Crystal record: Ga4AsPSb2 (R-3m)

This crystal was derived from Ga2PSb (C2/m; itself made from GaSb by substitution) by making a 2 + 2 superlattice of P and As (001) planes ({0001} on the underlying hexagonal axes).

Structure relaxed by PBEsol in the program VASP. Also run on that structure: r2SCAN (VASP). Relaxed separately: the machine-learned potential MACE-MPA-0.

Computing times, on virtual CPUs of a shared Intel Xeon server
Method | k-points | One run
PBEsol (VASP) | 10×10×10 | 4.2 min on 16 CPUs
r2SCAN (VASP) | 10×10×10 | 9.2 min on 16 CPUs
r2SCAN-L (VASP) | 10×10×10 | 6.4 min on 16 CPUs
MACE-MPA-0 | n/a | under 1 s on 1 CPU
One run is the wall time to compute the 16-atom cell from scratch, at fixed geometry with those k-points, plus any analysis of its bands, orbitals and charges, which differs between methods.

The formation energy's elemental references include orthorhombic P. The density of states is a broadened average over interpolated bands, and can be 20% or more from the value at the Fermi level itself.

Formation energy (eV/atom): PBEsol gives −0.021, MACE-MPA-0 gives −0.016
Volume per atom (Å³): PBEsol gives 20.28, MACE-MPA-0 gives 20.87
Bulk modulus (GPa): MACE-MPA-0 gives 54
Density of states within 0.4 eV of E_F (states/eV per atom): PBEsol gives 0.45, r2SCAN gives 0.41

It has no band gap in PBEsol.

At 0 K, MACE-MPA-0 finds a vibration that is very soft or unstable.

data_Ga4AsPSb2
_symmetry_space_group_name_H-M 'R-3m'
_symmetry_Int_Tables_number 166
_cell_length_a 3.733
_cell_length_b 3.733
_cell_length_c 80.64
_cell_angle_alpha 90
_cell_angle_beta 90
_cell_angle_gamma 120
loop_
_atom_site_label
_atom_site_fract_x
_atom_site_fract_y
_atom_site_fract_z
As1 0 0 0.3755
P1 0 0 0.1255
Ga1 0 0 0.3095
Ga2 0 0 0.0606
Ga3 0 0 0.191
Ga4 0 0 0.4421
Sb1 0 0 0
Sb2 0 0 0.2491
Sb3 0 0 0.5